Relaxed structures: In3GaP3As

Biaxial strain was applied to In3GaP3As in the (001) plane. Positive strain is tensile. Indices refer to the conventional cell of the ordered crystal (Amm2). The atoms and the rest of the lattice relaxed, so that the only stress is the imposed one.

In3GaP3As (Amm2), relaxed in HSE06 (our DFT code):
{"group": "Amm2", "cell": {"a": 4.135, "b": 8.256, "c": 11.711}, "sites": [["As", "2b", 0.5, 0, 0.3845], ["Ga", "2a", 0, 0, 0.5045], ["In", "2a", 0, 0, 0.0001], ["In", "4e", 0.5, 0.2461, 0.7478], ["P", "2b", 0.5, 0, 0.8756], ["P", "4d", 0, 0.24, 0.6199]]}

In3GaP3As (Amm2), +1% biaxial strain in the (001) plane, relaxed in HSE06 (our DFT code):
{"group": "Amm2", "cell": {"a": 4.176, "b": 8.338, "c": 11.592}, "sites": [["As", "2b", 0.5, 0, 0.3841], ["Ga", "2a", 0, 0, 0.5043], ["In", "2a", 0, 0, 0.0003], ["In", "4e", 0.5, 0.2457, 0.7477], ["P", "2b", 0.5, 0, 0.8759], ["P", "4d", 0, 0.2398, 0.62]]}

In3GaP3As (Amm2), +1% biaxial strain in the (001) plane, relaxed in PBEsol (our DFT code):
{"group": "Amm2", "cell": {"a": 4.162, "b": 8.305, "c": 11.525}, "sites": [["As", "2b", 0.5, 0, 0.3845], ["Ga", "2a", 0, 0, 0.5042], ["In", "2a", 0, 0, 0.0005], ["In", "4e", 0.5, 0.2459, 0.7477], ["P", "2b", 0.5, 0, 0.876], ["P", "4d", 0, 0.2394, 0.6197]]}

In3GaP3As (Amm2), +1% biaxial strain in the (001) plane, relaxed in r2SCAN (our DFT code):
{"group": "Amm2", "cell": {"a": 4.178, "b": 8.339, "c": 11.581}, "sites": [["As", "2b", 0.5, 0, 0.3845], ["Ga", "2a", 0, 0, 0.5042], ["In", "2a", 0, 0, 0.0004], ["In", "4e", 0.5, 0.2458, 0.7478], ["P", "2b", 0.5, 0, 0.876], ["P", "4d", 0, 0.2392, 0.6197]]}

In3GaP3As (Amm2), +1% biaxial strain in the (001) plane, relaxed in LDA (CP2K):
{"group": "Amm2", "cell": {"a": 4.135, "b": 8.252, "c": 11.451}, "sites": [["As", "2b", 0.5, 0, 0.3844], ["Ga", "2a", 0, 0, 0.5041], ["In", "2a", 0, 0, 0.0006], ["In", "4e", 0.5, 0.246, 0.7477], ["P", "2b", 0.5, 0, 0.876], ["P", "4d", 0, 0.2392, 0.6197]]}

In3GaP3As (Amm2), +2% biaxial strain in the (001) plane, relaxed in HSE06 (our DFT code):
{"group": "Amm2", "cell": {"a": 4.217, "b": 8.421, "c": 11.47}, "sites": [["As", "2b", 0.5, 0, 0.3838], ["Ga", "2a", 0, 0, 0.5042], ["In", "2a", 0, 0, 0.0005], ["In", "4e", 0.5, 0.2454, 0.7477], ["P", "2b", 0.5, 0, 0.8762], ["P", "4d", 0, 0.2396, 0.62]]}

In3GaP3As (Amm2), +2% biaxial strain in the (001) plane, relaxed in PBEsol (our DFT code):
{"group": "Amm2", "cell": {"a": 4.204, "b": 8.387, "c": 11.397}, "sites": [["As", "2b", 0.5, 0, 0.3842], ["Ga", "2a", 0, 0, 0.504], ["In", "2a", 0, 0, 0.0007], ["In", "4e", 0.5, 0.2455, 0.7476], ["P", "2b", 0.5, 0, 0.8764], ["P", "4d", 0, 0.2391, 0.6197]]}

In3GaP3As (Amm2), +2% biaxial strain in the (001) plane, relaxed in r2SCAN (our DFT code):
{"group": "Amm2", "cell": {"a": 4.219, "b": 8.421, "c": 11.457}, "sites": [["As", "2b", 0.5, 0, 0.3842], ["Ga", "2a", 0, 0, 0.5041], ["In", "2a", 0, 0, 0.0006], ["In", "4e", 0.5, 0.2455, 0.7477], ["P", "2b", 0.5, 0, 0.8763], ["P", "4d", 0, 0.2389, 0.6197]]}

In3GaP3As (Amm2), +2% biaxial strain in the (001) plane, relaxed in LDA (CP2K):
{"group": "Amm2", "cell": {"a": 4.176, "b": 8.334, "c": 11.325}, "sites": [["As", "2b", 0.5, 0, 0.3841], ["Ga", "2a", 0, 0, 0.504], ["In", "2a", 0, 0, 0.0008], ["In", "4e", 0.5, 0.2457, 0.7477], ["P", "2b", 0.5, 0, 0.8763], ["P", "4d", 0, 0.239, 0.6197]]}

In3GaP3As (Amm2), +3% biaxial strain in the (001) plane, relaxed in HSE06 (our DFT code):
{"group": "Amm2", "cell": {"a": 4.259, "b": 8.503, "c": 11.346}, "sites": [["As", "2b", 0.5, 0, 0.3835], ["Ga", "2a", 0, 0, 0.504], ["In", "2a", 0, 0, 0.0006], ["In", "4e", 0.5, 0.2451, 0.7477], ["P", "2b", 0.5, 0, 0.8765], ["P", "4d", 0, 0.2394, 0.6199]]}

In3GaP3As (Amm2), +3% biaxial strain in the (001) plane, relaxed in PBEsol (our DFT code):
{"group": "Amm2", "cell": {"a": 4.245, "b": 8.469, "c": 11.267}, "sites": [["As", "2b", 0.5, 0, 0.3839], ["Ga", "2a", 0, 0, 0.5039], ["In", "2a", 0, 0, 0.0009], ["In", "4e", 0.5, 0.2452, 0.7476], ["P", "2b", 0.5, 0, 0.8767], ["P", "4d", 0, 0.2389, 0.6197]]}

In3GaP3As (Amm2), +3% biaxial strain in the (001) plane, relaxed in r2SCAN (our DFT code):
{"group": "Amm2", "cell": {"a": 4.26, "b": 8.504, "c": 11.33}, "sites": [["As", "2b", 0.5, 0, 0.3838], ["Ga", "2a", 0, 0, 0.5039], ["In", "2a", 0, 0, 0.0008], ["In", "4e", 0.5, 0.2452, 0.7477], ["P", "2b", 0.5, 0, 0.8767], ["P", "4d", 0, 0.2386, 0.6196]]}

In3GaP3As (Amm2), +3% biaxial strain in the (001) plane, relaxed in LDA (CP2K):
{"group": "Amm2", "cell": {"a": 4.217, "b": 8.416, "c": 11.196}, "sites": [["As", "2b", 0.5, 0, 0.3839], ["Ga", "2a", 0, 0, 0.5038], ["In", "2a", 0, 0, 0.001], ["In", "4e", 0.5, 0.2454, 0.7477], ["P", "2b", 0.5, 0, 0.8766], ["P", "4d", 0, 0.2388, 0.6197]]}

In3GaP3As (Amm2), +3% biaxial strain in the (001) plane, other dimensions held, relaxed in HSE06 (our DFT code):
{"group": "Amm2", "cell": {"a": 4.259, "b": 8.503, "c": 11.711}, "sites": [["As", "2b", 0.5, 0, 0.3838], ["Ga", "2a", 0, 0, 0.5046], ["In", "2a", 0, 0, 0], ["In", "4e", 0.5, 0.2452, 0.7478], ["P", "2b", 0.5, 0, 0.8759], ["P", "4d", 0, 0.2399, 0.6201]]}

In3GaP3As (Amm2), +3% biaxial strain in the (001) plane, other dimensions held, relaxed in PBEsol (our DFT code):
{"group": "Amm2", "cell": {"a": 4.245, "b": 8.469, "c": 11.65}, "sites": [["As", "2b", 0.5, 0, 0.3842], ["Ga", "2a", 0, 0, 0.5045], ["In", "2a", 0, 0, 0.0001], ["In", "4e", 0.5, 0.2454, 0.7477], ["P", "2b", 0.5, 0, 0.8759], ["P", "4d", 0, 0.2395, 0.6199]]}

In3GaP3As (Amm2), +3% biaxial strain in the (001) plane, other dimensions held, relaxed in r2SCAN (our DFT code):
{"group": "Amm2", "cell": {"a": 4.26, "b": 8.504, "c": 11.704}, "sites": [["As", "2b", 0.5, 0, 0.3842], ["Ga", "2a", 0, 0, 0.5045], ["In", "2a", 0, 0, 0], ["In", "4e", 0.5, 0.2453, 0.7478], ["P", "2b", 0.5, 0, 0.876], ["P", "4d", 0, 0.2392, 0.6198]]}

In3GaP3As (Amm2), +3% biaxial strain in the (001) plane, other dimensions held, relaxed in LDA (CP2K):
{"group": "Amm2", "cell": {"a": 4.217, "b": 8.416, "c": 11.576}, "sites": [["As", "2b", 0.5, 0, 0.3841], ["Ga", "2a", 0, 0, 0.5044], ["In", "2a", 0, 0, 0.0003], ["In", "4e", 0.5, 0.2456, 0.7478], ["P", "2b", 0.5, 0, 0.8759], ["P", "4d", 0, 0.2393, 0.6199]]}
